Computed properties of Zn4SSeTe2 (I-42m)

Zn4SSeTe2 was built from Hg4SSeTe2 (I-42m) by replacing Hg by Zn.

The geometry is from r2SCAN (our DFT code, 500 eV cutoff) under symmetry constraints. Single-point runs followed with the hybrid HSE06 (VASP). Values from PBEsol (our DFT code) follow a separate relaxation.

Computing times, on virtual CPUs of a shared AMD EPYC server
Method | k-points | One run
r2SCAN (our DFT code) | 5×5×5 | 84 s on 1 CPU
PBEsol (our DFT code) | 5×5×5 | 37 s on 1 CPU
r2SCAN+D3(BJ)-ATM (our DFT code) | 5×5×5 | 34 s on 1 CPU
HSE12+SOC (our DFT code) | 3×3×3 | 5.9 min on 4 CPUs
HSE06 (VASP) | 3×3×3 | not given
One run is the wall time to compute the 8-atom cell from scratch, at fixed geometry with those k-points, plus any analysis of its bands, orbitals and charges, which differs between methods. Semilocal runs correct the energies, forces and stresses of HSE06 (VASP) for a coarse k-mesh, and a single run's time leaves them out.

Spin-orbit coupling is left out of the properties listed below, though the crystal holds Te. The formation energy's elemental references include the S8 molecule. For the thermal conductivity, force constants were fitted to randomly displaced supercells, with k-meshes of their own, for the phonons' Boltzmann equation with three-phonon, four-phonon and isotope scattering. The crystal is perfect, ordered and at its 0 K volume, and conduction and scattering by electrons are left out. With r2SCAN or PBEsol, half of about 90 measured crystals came within a fifth and nine in ten within a factor of 2, not counting the softest and most anharmonic, for which no value is given. A random alloy can conduct several times less than an ordered one, and tens of times less if its masses differ widely. A learned potential lacks long-range dipole forces, and is typically 10 to 25% from DFT. The HSE06 k-mesh is coarse, which can put its gap about 0.1 eV off.

The crystal is tetragonal (I-42m). Its primitive cell in extended XYZ format, in Å:
8
Lattice="-2.918 2.918 5.7991 2.918 -2.918 5.7991 2.918 2.918 -5.7991" pbc="T T T"
S 0 0 5.799
Se 0 0 0
Te 2.918 0 2.9
Te 0 2.918 2.9
Zn 1.408 -1.408 4.493
Zn 1.51 1.51 1.306
Zn -1.408 1.408 4.493
Zn 1.408 1.408 7.105

At 0 K, r2SCAN finds no imaginary vibration at the zone centre.

Method | Band gap (eV) | Formation energy (eV/atom) | Volume per atom (Å³) | Mean lattice thermal conductivity at 300 K (W/(m K))
r2SCAN | 1.47 | −0.699 | 24.69 | 10.85
HSE06 | 1.95 | n/a | n/a | n/a
PBEsol | 0.93 | −0.534 | 24.18 | n/a

In r2SCAN the gap is direct.